Computed properties of RuAl5 (Pmmm)

RuAl5 was modelled from AgAl5 (Pmmm) by replacing Ag by Ru.

We optimised the atoms and lattice with plane-wave r2SCAN in our DFT code, keeping the symmetry. For comparison we relaxed it with the hybrid HSE06 (our DFT code).

Computing times, on virtual CPUs of a shared AMD EPYC server
Method | k-points | One run
r2SCAN (our DFT code) | 12×9×4 | 26 s on 1 CPU
r2SCAN+SOC (our DFT code) | 12×9×4 | 63 s on 1 CPU
mBEEF (VASP) | 12×9×4 | not given
HSE06 (our DFT code) | 10×7×3 | 48 s on 2 CPUs
One run is the wall time to compute the 6-atom cell from scratch, at fixed geometry with those k-points, plus any analysis of its bands, orbitals and charges, which differs between methods.

The plasma energy is the unscreened one, from the bands' slopes on the Fermi surface, which was sampled on a fine grid of its own, and not on the k-mesh. It is not the plasmon's energy, which is shifted by transitions between bands. Among metals that have been measured, Drude fits to optical data mostly come within 10% of such values for simple and noble metals. They are up to about 40% lower for transition metals and their compounds, and lower still for strongly correlated ones. The mean over directions is a root mean square. The product ρλ of resistivity and mean free path follows from the Fermi surface alone, which was sampled on a fine grid of its own, and not on the k-mesh. It assumes one mean free path λ for all electrons, and gives neither ρ nor λ by itself. The smaller it is, the less resistivity a thin film's or wire's surfaces add. As a guide to real films it is rough: among metals that have been measured, fits to resistivity against thickness match it for some, and are larger for most, at times tenfold. The mean over directions is a harmonic one. HSE06 tends to make a metal's bands too wide and its moments too large, so a GGA is often nearer to measurement.

Orthorhombic, Pmmm (No. 47), with a = 2.996 Å, b = 3.697 Å, c = 8.065 Å
Al 1h (1/2, 1/2, 1/2), 2q (0, 0, 0.326), 2t (1/2, 1/2, 0.156)
Ru 1a (0, 0, 0)

At 0 K, PBEsol in our DFT code finds no imaginary vibration at the zone centre, though the machine-learned potential PET-OMAD-S finds it unstable, with imaginary vibration in a supercell of 48 atoms (down to 105i cm⁻¹).

Method | Formation energy (eV/atom) | Volume per atom (Å³) | Drude plasma energy (mean over directions), in eV | Resistivity times mean free path, ρλ (mean over directions), in 10⁻¹⁶ Ω m²
r2SCAN | −0.272 | 14.88 | 6.75 | 10.19
HSE06 | −0.304 | 14.98 | n/a | n/a

It has no band gap in r2SCAN, and the states at the Fermi level are mainly Al p and Ru d. It has none in HSE06 either.